Trigonal Ru2Al2Ge from first principles

Ru2Al2Ge was derived from Co2Al2Si (P-3m1) by replacing Si by Ge, then replacing Co by Ru.

The geometry is from r2SCAN (our DFT code, 500 eV cutoff) under symmetry constraints. Values from the hybrid HSE06 (our DFT code), PBEsol (our DFT code) and the machine-learned potential MACE-MPA-0 follow a separate relaxation.

Computing times, on virtual CPUs of a shared Intel Xeon server
Method | k-points | One run
r2SCAN (our DFT code) | 12×12×8 | 49 s on 1 CPU
PBEsol (our DFT code) | 12×12×8 | 69 s on 1 CPU
r2SCAN (our DFT code, second run) | 12×12×8 | 32 s on 1 CPU
HSE06 (our DFT code) | 10×10×7 | 33 s on 6 CPUs
RPA@PBEsol (VASP) | n/a | not given
MACE-MPA-0 | n/a | under 1 s on 1 CPU
One run is the wall time to compute the 5-atom cell from scratch, at fixed geometry with those k-points, plus any analysis of its bands, orbitals and charges, which differs between methods. The RPA's time for a cell covers about twenty starts of its program, on the primitive cell and several k-meshes, which count as one run.

HSE06 tends to make a metal's bands too wide and its moments too large, so a GGA is often nearer to measurement. The density of states is a broadened average over interpolated bands, and can be 20% or more from the value at the Fermi level itself.

Property | r2SCAN | HSE06 | PBEsol | MACE-MPA-0
Formation energy (eV/atom) | −0.405 | −0.492 | −0.379 | −0.394
Volume per atom (Å³) | 15.40 | 15.21 | 15.29 | 15.83
Bulk modulus (GPa) | n/a | 182 | 174 | 152
Density of states at E_F (states/eV per atom) | 0.48 | 0.41 | 0.50 | n/a
Shear modulus (GPa) | n/a | 72 | 72 | 68
Debye temperature from elasticity (K) | n/a | 426 | 427 | 415
Highest phonon at Γ (cm⁻¹) | 365 | 365 | 365 | 319

It has no band gap in r2SCAN, and the states at the Fermi level are mainly Ru d. It has none in HSE06 either.

At 0 K, r2SCAN finds no imaginary vibration at the zone centre. The RPA's numerical error is about 5 meV per atom in a crystal with a clear gap and 15 in one without (40 in a magnetic metal), or at times three times that, so it doesn't resolve smaller differences. In RPA@PBEsol (VASP), at the r2SCAN geometry and so with some strain energy, this crystal's formation energy from the elements is −0.361 eV/atom.

data_Ru2Al2Ge
_symmetry_space_group_name_H-M 'P-3m1'
_symmetry_Int_Tables_number 164
_cell_length_a 4.167
_cell_length_b 4.167
_cell_length_c 5.119
_cell_angle_alpha 90
_cell_angle_beta 90
_cell_angle_gamma 120
loop_
_atom_site_label
_atom_site_fract_x
_atom_site_fract_y
_atom_site_fract_z
Al1 0.6667 0.3333 0.3697
Ge1 0 0 0
Ru1 0.3333 0.6667 0.1411